Relaxed structures: Hf3TaC4

In Hf3TaC4, every Ta atom was replaced by Ti, Zr or Nb. Each began in the structure of Hf3TaC4, and the atoms and the lattice relaxed within its symmetry.

Hf3TaC4 (Pmmm), relaxed in PBEsol (VASP):
{"group": "Pmmm", "cell": {"a": 3.222, "b": 4.557, "c": 6.453}, "sites": [["C", "1e", 0, 0.5, 0], ["C", "1g", 0, 0.5, 0.5], ["C", "2s", 0.5, 0, 0.2574], ["Hf", "1a", 0, 0, 0], ["Hf", "2t", 0.5, 0.5, 0.2508], ["Ta", "1c", 0, 0, 0.5]]}

Hf3TaC4 (Pmmm), relaxed in LDA (GPAW):
{"group": "Pmmm", "cell": {"a": 3.203, "b": 4.531, "c": 6.416}, "sites": [["C", "1e", 0, 0.5, 0], ["C", "1g", 0, 0.5, 0.5], ["C", "2s", 0.5, 0, 0.258], ["Hf", "1a", 0, 0, 0], ["Hf", "2t", 0.5, 0.5, 0.2508], ["Ta", "1c", 0, 0, 0.5]]}

Hf3TaC4 (Pmmm), relaxed in r2SCAN-L (VASP):
{"group": "Pmmm", "cell": {"a": 3.246, "b": 4.587, "c": 6.5}, "sites": [["C", "1e", 0, 0.5, 0], ["C", "1g", 0, 0.5, 0.5], ["C", "2s", 0.5, 0, 0.2575], ["Hf", "1a", 0, 0, 0], ["Hf", "2t", 0.5, 0.5, 0.2507], ["Ta", "1c", 0, 0, 0.5]]}

Hf3TaC4 (Pmmm), relaxed in optB88-vdW (SIESTA):
{"group": "Pmmm", "cell": {"a": 3.253, "b": 4.6, "c": 6.515}, "sites": [["C", "1e", 0, 0.5, 0], ["C", "1g", 0, 0.5, 0.5], ["C", "2s", 0.5, 0, 0.2579], ["Hf", "1a", 0, 0, 0], ["Hf", "2t", 0.5, 0.5, 0.2508], ["Ta", "1c", 0, 0, 0.5]]}

Hf3TiC4 (Pmmm), relaxed in r2SCAN (VASP):
{"group": "Pmmm", "cell": {"a": 3.231, "b": 4.573, "c": 6.458}, "sites": [["C", "1e", 0, 0.5, 0], ["C", "1g", 0, 0.5, 0.5], ["C", "2s", 0.5, 0, 0.2579], ["Hf", "1a", 0, 0, 0], ["Hf", "2t", 0.5, 0.5, 0.2536], ["Ti", "1c", 0, 0, 0.5]]}

Hf3TiC4 (Pmmm), relaxed in LDA (GPAW):
{"group": "Pmmm", "cell": {"a": 3.19, "b": 4.515, "c": 6.376}, "sites": [["C", "1e", 0, 0.5, 0], ["C", "1g", 0, 0.5, 0.5], ["C", "2s", 0.5, 0, 0.259], ["Hf", "1a", 0, 0, 0], ["Hf", "2t", 0.5, 0.5, 0.2536], ["Ti", "1c", 0, 0, 0.5]]}

Hf3ZrC4 (Pmmm), relaxed in r2SCAN (VASP):
{"group": "Pmmm", "cell": {"a": 3.29, "b": 4.653, "c": 6.582}, "sites": [["C", "1e", 0, 0.5, 0], ["C", "1g", 0, 0.5, 0.5], ["C", "2s", 0.5, 0, 0.2468], ["Hf", "1a", 0, 0, 0], ["Hf", "2t", 0.5, 0.5, 0.2491], ["Zr", "1c", 0, 0, 0.5]]}

Hf3ZrC4 (Pmmm), relaxed in LDA (GPAW):
{"group": "Pmmm", "cell": {"a": 3.247, "b": 4.591, "c": 6.495}, "sites": [["C", "1e", 0, 0.5, 0], ["C", "1g", 0, 0.5, 0.5], ["C", "2s", 0.5, 0, 0.248], ["Hf", "1a", 0, 0, 0], ["Hf", "2t", 0.5, 0.5, 0.2494], ["Zr", "1c", 0, 0, 0.5]]}

Hf3NbC4 (Pmmm), relaxed in PBEsol (VASP):
{"group": "Pmmm", "cell": {"a": 3.224, "b": 4.561, "c": 6.455}, "sites": [["C", "1e", 0, 0.5, 0], ["C", "1g", 0, 0.5, 0.5], ["C", "2s", 0.5, 0, 0.2559], ["Hf", "1a", 0, 0, 0], ["Hf", "2t", 0.5, 0.5, 0.2511], ["Nb", "1c", 0, 0, 0.5]]}

Hf3NbC4 (Pmmm), relaxed in LDA (GPAW):
{"group": "Pmmm", "cell": {"a": 3.206, "b": 4.534, "c": 6.417}, "sites": [["C", "1e", 0, 0.5, 0], ["C", "1g", 0, 0.5, 0.5], ["C", "2s", 0.5, 0, 0.2566], ["Hf", "1a", 0, 0, 0], ["Hf", "2t", 0.5, 0.5, 0.2512], ["Nb", "1c", 0, 0, 0.5]]}

Hf3NbC4 (Pmmm), relaxed in r2SCAN-L (VASP):
{"group": "Pmmm", "cell": {"a": 3.25, "b": 4.594, "c": 6.505}, "sites": [["C", "1e", 0, 0.5, 0], ["C", "1g", 0, 0.5, 0.5], ["C", "2s", 0.5, 0, 0.2554], ["Hf", "1a", 0, 0, 0], ["Hf", "2t", 0.5, 0.5, 0.251], ["Nb", "1c", 0, 0, 0.5]]}

Hf3NbC4 (Pmmm), relaxed in optB88-vdW (SIESTA):
{"group": "Pmmm", "cell": {"a": 3.258, "b": 4.607, "c": 6.521}, "sites": [["C", "1e", 0, 0.5, 0], ["C", "1g", 0, 0.5, 0.5], ["C", "2s", 0.5, 0, 0.2554], ["Hf", "1a", 0, 0, 0], ["Hf", "2t", 0.5, 0.5, 0.2511], ["Nb", "1c", 0, 0, 0.5]]}

Hf3ZrC4 (Pmmm), held on the lattice of Hf3TaC4, relaxed in r2SCAN (VASP):
{"group": "Pmmm", "cell": {"a": 3.242, "b": 4.582, "c": 6.493}, "sites": [["C", "1e", 0, 0.5, 0], ["C", "1g", 0, 0.5, 0.5], ["C", "2s", 0.5, 0, 0.247], ["Hf", "1a", 0, 0, 0], ["Hf", "2t", 0.5, 0.5, 0.2491], ["Zr", "1c", 0, 0, 0.5]]}

Hf3ZrC4 (Pmmm), held on the lattice of Hf3TaC4, relaxed in PBEsol (VASP):
{"group": "Pmmm", "cell": {"a": 3.222, "b": 4.557, "c": 6.453}, "sites": [["C", "1e", 0, 0.5, 0], ["C", "1g", 0, 0.5, 0.5], ["C", "2s", 0.5, 0, 0.2473], ["Hf", "1a", 0, 0, 0], ["Hf", "2t", 0.5, 0.5, 0.2493], ["Zr", "1c", 0, 0, 0.5]]}

Hf3ZrC4 (Pmmm), held on the lattice of Hf3TaC4, relaxed in LDA (GPAW):
{"group": "Pmmm", "cell": {"a": 3.203, "b": 4.531, "c": 6.416}, "sites": [["C", "1e", 0, 0.5, 0], ["C", "1g", 0, 0.5, 0.5], ["C", "2s", 0.5, 0, 0.2481], ["Hf", "1a", 0, 0, 0], ["Hf", "2t", 0.5, 0.5, 0.2494], ["Zr", "1c", 0, 0, 0.5]]}
